Relaxed structures: CdSnAsSb

A uniaxial stress strained CdSnAsSb along [001]. Positive strain is tensile. Indices refer to the conventional cell of the ordered crystal (Cc). On the tetragonal axes of the simpler crystal in which Cd and Sn aren't told apart, [001] is of the type <111>. The atoms and the rest of the lattice relaxed, so that the only stress is the imposed one.

CdSnAsSb (Cc), relaxed in PBEsol (VASP):
{"group": "Cc", "cell": {"a": 8.937, "b": 8.938, "c": 7.603, "beta": 125.23}, "sites": [["As", "4a", 0.3621, 0.1244, 0.2506], ["Cd", "4a", 0.001, 0.1377, 0.0002], ["Sb", "4a", 0.3631, 0.3774, 0.7494], ["Sn", "4a", 0.4774, 0.1152, 0.9999]]}

CdSnAsSb (Cc), relaxed in optPBE-vdW (VASP):
{"group": "Cc", "cell": {"a": 9.14, "b": 9.142, "c": 7.766, "beta": 125.26}, "sites": [["As", "4a", 0.3629, 0.123, 0.2505], ["Cd", "4a", 0.0007, 0.1382, 0.0002], ["Sb", "4a", 0.3623, 0.377, 0.7496], ["Sn", "4a", 0.4777, 0.1158, 0.9998]]}

CdSnAsSb (Cc), -2% uniaxial strain along [001], relaxed in r2SCAN (VASP):
{"group": "Cc", "cell": {"a": 9.007, "b": 9.071, "c": 7.488, "beta": 125.11}, "sites": [["As", "4a", 0.3632, 0.1226, 0.2517], ["Cd", "4a", 0.0021, 0.1378, 0.9996], ["Sb", "4a", 0.3606, 0.376, 0.7497], ["Sn", "4a", 0.4777, 0.1154, 0.9991]]}

CdSnAsSb (Cc), -2% uniaxial strain along [001], relaxed in PBEsol (VASP):
{"group": "Cc", "cell": {"a": 8.947, "b": 9.01, "c": 7.451, "beta": 125.01}, "sites": [["As", "4a", 0.3617, 0.1243, 0.2519], ["Cd", "4a", 0.0024, 0.1377, 0.9997], ["Sb", "4a", 0.3618, 0.3775, 0.7495], ["Sn", "4a", 0.4777, 0.1156, 0.999]]}

CdSnAsSb (Cc), -2% uniaxial strain along [001], relaxed in optPBE-vdW (VASP):
{"group": "Cc", "cell": {"a": 9.15, "b": 9.217, "c": 7.611, "beta": 125.07}, "sites": [["As", "4a", 0.3626, 0.1228, 0.2516], ["Cd", "4a", 0.0019, 0.1384, 0.9998], ["Sb", "4a", 0.3611, 0.3772, 0.7498], ["Sn", "4a", 0.478, 0.1163, 0.9989]]}

CdSnAsSb (Cc), -1% uniaxial strain along [001], relaxed in r2SCAN (VASP):
{"group": "Cc", "cell": {"a": 9.003, "b": 9.034, "c": 7.564, "beta": 125.2}, "sites": [["As", "4a", 0.3634, 0.1227, 0.2511], ["Cd", "4a", 0.0015, 0.1377, 0.9998], ["Sb", "4a", 0.3612, 0.3759, 0.7496], ["Sn", "4a", 0.4775, 0.1152, 0.9996]]}

CdSnAsSb (Cc), -1% uniaxial strain along [001], relaxed in PBEsol (VASP):
{"group": "Cc", "cell": {"a": 8.942, "b": 8.972, "c": 7.527, "beta": 125.11}, "sites": [["As", "4a", 0.3619, 0.1243, 0.2513], ["Cd", "4a", 0.0017, 0.1377, 0.9999], ["Sb", "4a", 0.3624, 0.3774, 0.7494], ["Sn", "4a", 0.4776, 0.1154, 0.9995]]}

CdSnAsSb (Cc), -1% uniaxial strain along [001], relaxed in optPBE-vdW (VASP):
{"group": "Cc", "cell": {"a": 9.144, "b": 9.178, "c": 7.689, "beta": 125.15}, "sites": [["As", "4a", 0.3627, 0.1229, 0.251], ["Cd", "4a", 0.0013, 0.1383, 0], ["Sb", "4a", 0.3617, 0.3771, 0.7497], ["Sn", "4a", 0.4779, 0.116, 0.9994]]}

CdSnAsSb (Cc), +1% uniaxial strain along [001], relaxed in r2SCAN (VASP):
{"group": "Cc", "cell": {"a": 8.995, "b": 8.967, "c": 7.717, "beta": 125.45}, "sites": [["As", "4a", 0.3638, 0.1229, 0.25], ["Cd", "4a", 0.0002, 0.1376, 0.0003], ["Sb", "4a", 0.3625, 0.3758, 0.7495], ["Sn", "4a", 0.4771, 0.1147, 0.0003]]}

CdSnAsSb (Cc), +1% uniaxial strain along [001], relaxed in PBEsol (VASP):
{"group": "Cc", "cell": {"a": 8.933, "b": 8.905, "c": 7.679, "beta": 125.37}, "sites": [["As", "4a", 0.3624, 0.1244, 0.25], ["Cd", "4a", 0.0002, 0.1377, 0.0004], ["Sb", "4a", 0.3639, 0.3773, 0.7495], ["Sn", "4a", 0.4771, 0.1149, 0.0002]]}

CdSnAsSb (Cc), +1% uniaxial strain along [001], relaxed in optPBE-vdW (VASP):
{"group": "Cc", "cell": {"a": 9.137, "b": 9.109, "c": 7.844, "beta": 125.4}, "sites": [["As", "4a", 0.3632, 0.1233, 0.25], ["Cd", "4a", 0, 0.1379, 0.0004], ["Sb", "4a", 0.363, 0.3768, 0.7496], ["Sn", "4a", 0.4774, 0.1154, 0.0001]]}

CdSnAsSb (Cc), +2% uniaxial strain along [001], relaxed in r2SCAN (VASP):
{"group": "Cc", "cell": {"a": 8.99, "b": 8.936, "c": 7.746, "beta": 125.1}, "sites": [["As", "4a", 0.3647, 0.373, 0.2505], ["Cd", "4a", 0.2489, 0.3876, 0.4994], ["Sb", "4a", 0.3636, 0.1258, 0.7504], ["Sn", "4a", 0.2263, 0.1355, 0.9997]]}

CdSnAsSb (Cc), +2% uniaxial strain along [001], relaxed in PBEsol (VASP):
{"group": "Cc", "cell": {"a": 8.927, "b": 8.873, "c": 7.709, "beta": 125.02}, "sites": [["As", "4a", 0.3632, 0.3745, 0.2504], ["Cd", "4a", 0.2489, 0.3876, 0.4994], ["Sb", "4a", 0.3651, 0.1272, 0.7505], ["Sn", "4a", 0.2264, 0.1353, 0.9996]]}

CdSnAsSb (Cc), +2% uniaxial strain along [001], relaxed in optPBE-vdW (VASP):
{"group": "Cc", "cell": {"a": 9.133, "b": 9.077, "c": 7.877, "beta": 125.09}, "sites": [["As", "4a", 0.364, 0.3734, 0.2505], ["Cd", "4a", 0.2486, 0.3878, 0.4993], ["Sb", "4a", 0.3641, 0.1267, 0.7504], ["Sn", "4a", 0.2268, 0.1348, 0.9997]]}

CdSnAsSb (Cc), +2% uniaxial strain along [001], other dimensions held, relaxed in r2SCAN (VASP):
{"group": "Cc", "cell": {"a": 9.059, "b": 8.999, "c": 7.753, "beta": 125.44}, "sites": [["As", "4a", 0.3649, 0.3729, 0.2505], ["Cd", "4a", 0.249, 0.3874, 0.4994], ["Sb", "4a", 0.3632, 0.1254, 0.7505], ["Sn", "4a", 0.2264, 0.1355, 0.9996]]}

CdSnAsSb (Cc), +2% uniaxial strain along [001], other dimensions held, relaxed in PBEsol (VASP):
{"group": "Cc", "cell": {"a": 8.998, "b": 8.937, "c": 7.715, "beta": 125.36}, "sites": [["As", "4a", 0.3634, 0.3744, 0.2504], ["Cd", "4a", 0.2489, 0.3874, 0.4993], ["Sb", "4a", 0.3647, 0.1269, 0.7506], ["Sn", "4a", 0.2265, 0.1353, 0.9996]]}

CdSnAsSb (Cc), +2% uniaxial strain along [001], other dimensions held, relaxed in optPBE-vdW (VASP):
{"group": "Cc", "cell": {"a": 9.201, "b": 9.142, "c": 7.884, "beta": 125.41}, "sites": [["As", "4a", 0.3642, 0.3733, 0.2504], ["Cd", "4a", 0.2488, 0.3875, 0.4993], ["Sb", "4a", 0.3637, 0.1263, 0.7505], ["Sn", "4a", 0.2268, 0.1349, 0.9997]]}
